Relaxed structures: Sr2ZrRuO6

A uniaxial stress strained Sr2ZrRuO6 along [100]. Positive strain is tensile. Indices refer to the conventional cell of the ordered crystal (C2/m). The atoms and the rest of the lattice relaxed, so that the only stress is the imposed one.

Sr2ZrRuO6 (C2/m), spin-polarized, relaxed in PBEsol (Quantum ESPRESSO):
{"group": "C2/m", "cell": {"a": 9.769, "b": 5.643, "c": 5.693, "beta": 125.39}, "sites": [["O", "4i", 0.2439, 0, 0.8032], ["O", "8j", 0.0314, 0.2448, 0.2874], ["Ru", "2c", 0, 0, 0.5], ["Sr", "4i", 0.2485, 0.5, 0.7435], ["Zr", "2b", 0, 0.5, 0]]}

Sr2ZrRuO6 (C2/m), -1.5% uniaxial strain along [100], spin-polarized, relaxed in PBEsol (Quantum ESPRESSO):
{"group": "C2/m", "cell": {"a": 9.623, "b": 5.661, "c": 5.679, "beta": 124.67}, "sites": [["O", "4i", 0.243, 0, 0.8045], ["O", "8j", 0.0323, 0.2458, 0.2884], ["Ru", "2c", 0, 0, 0.5], ["Sr", "4i", 0.2471, 0.5, 0.7398], ["Zr", "2b", 0, 0.5, 0]]}

Sr2ZrRuO6 (C2/m), -1.5% uniaxial strain along [100], spin-polarized, relaxed in PBE (SIESTA):
{"group": "C2/m", "cell": {"a": 9.767, "b": 5.743, "c": 5.755, "beta": 124.7}, "sites": [["O", "4i", 0.2437, 0, 0.8014], ["O", "8j", 0.0302, 0.2461, 0.2858], ["Ru", "2c", 0, 0, 0.5], ["Sr", "4i", 0.2474, 0.5, 0.741], ["Zr", "2b", 0, 0.5, 0]]}

Sr2ZrRuO6 (C2/m), -0.75% uniaxial strain along [100], spin-polarized, relaxed in PBEsol (Quantum ESPRESSO):
{"group": "C2/m", "cell": {"a": 9.696, "b": 5.652, "c": 5.686, "beta": 125.02}, "sites": [["O", "4i", 0.2435, 0, 0.8038], ["O", "8j", 0.0318, 0.2453, 0.2879], ["Ru", "2c", 0, 0, 0.5], ["Sr", "4i", 0.2478, 0.5, 0.7417], ["Zr", "2b", 0, 0.5, 0]]}

Sr2ZrRuO6 (C2/m), -0.75% uniaxial strain along [100], spin-polarized, relaxed in PBE (SIESTA):
{"group": "C2/m", "cell": {"a": 9.841, "b": 5.734, "c": 5.762, "beta": 125.05}, "sites": [["O", "4i", 0.2441, 0, 0.8007], ["O", "8j", 0.0297, 0.2456, 0.2853], ["Ru", "2c", 0, 0, 0.5], ["Sr", "4i", 0.2481, 0.5, 0.7428], ["Zr", "2b", 0, 0.5, 0]]}

Sr2ZrRuO6 (C2/m), +0.75% uniaxial strain along [100], spin-polarized, relaxed in PBEsol (Quantum ESPRESSO):
{"group": "C2/m", "cell": {"a": 9.786, "b": 5.634, "c": 5.702, "beta": 125.29}, "sites": [["O", "4i", 0.2442, 0, 0.6858], ["O", "8j", 0.031, 0.2444, 0.7749], ["Ru", "2c", 0, 0, 0.5], ["Sr", "4i", 0.2491, 0.5, 0.7529], ["Zr", "2b", 0, 0.5, 0]]}

Sr2ZrRuO6 (C2/m), +0.75% uniaxial strain along [100], spin-polarized, relaxed in PBE (SIESTA):
{"group": "C2/m", "cell": {"a": 9.924, "b": 5.716, "c": 5.777, "beta": 125.2}, "sites": [["O", "4i", 0.2448, 0, 0.6901], ["O", "8j", 0.0288, 0.2449, 0.7734], ["Ru", "2c", 0, 0, 0.5], ["Sr", "4i", 0.2494, 0.5, 0.7525], ["Zr", "2b", 0, 0.5, 0]]}

Sr2ZrRuO6 (C2/m), +1.5% uniaxial strain along [100], spin-polarized, relaxed in PBEsol (Quantum ESPRESSO):
{"group": "C2/m", "cell": {"a": 9.761, "b": 5.625, "c": 5.71, "beta": 124.84}, "sites": [["O", "4i", 0.2446, 0, 0.6871], ["O", "8j", 0.0305, 0.2441, 0.7745], ["Ru", "2c", 0, 0, 0.5], ["Sr", "4i", 0.2497, 0.5, 0.7524], ["Zr", "2b", 0, 0.5, 0]]}

Sr2ZrRuO6 (C2/m), +1.5% uniaxial strain along [100], spin-polarized, relaxed in PBE (SIESTA):
{"group": "C2/m", "cell": {"a": 9.902, "b": 5.707, "c": 5.786, "beta": 124.76}, "sites": [["O", "4i", 0.2451, 0, 0.6913], ["O", "8j", 0.0284, 0.2445, 0.773], ["Ru", "2c", 0, 0, 0.5], ["Sr", "4i", 0.2499, 0.5, 0.7518], ["Zr", "2b", 0, 0.5, 0]]}

Sr2ZrRuO6 (C2/m), +1.5% uniaxial strain along [100], other dimensions held, spin-polarized, relaxed in PBEsol (Quantum ESPRESSO):
{"group": "C2/m", "cell": {"a": 9.826, "b": 5.643, "c": 5.722, "beta": 125.06}, "sites": [["O", "4i", 0.2443, 0, 0.6881], ["O", "8j", 0.0298, 0.2443, 0.7738], ["Ru", "2c", 0, 0, 0.5], ["Sr", "4i", 0.2492, 0.5, 0.7525], ["Zr", "2b", 0, 0.5, 0]]}

Sr2ZrRuO6 (C2/m), +1.5% uniaxial strain along [100], other dimensions held, spin-polarized, relaxed in PBE (SIESTA):
{"group": "C2/m", "cell": {"a": 9.963, "b": 5.725, "c": 5.799, "beta": 124.98}, "sites": [["O", "4i", 0.2449, 0, 0.6922], ["O", "8j", 0.0278, 0.2448, 0.7724], ["Ru", "2c", 0, 0, 0.5], ["Sr", "4i", 0.2494, 0.5, 0.7519], ["Zr", "2b", 0, 0.5, 0]]}
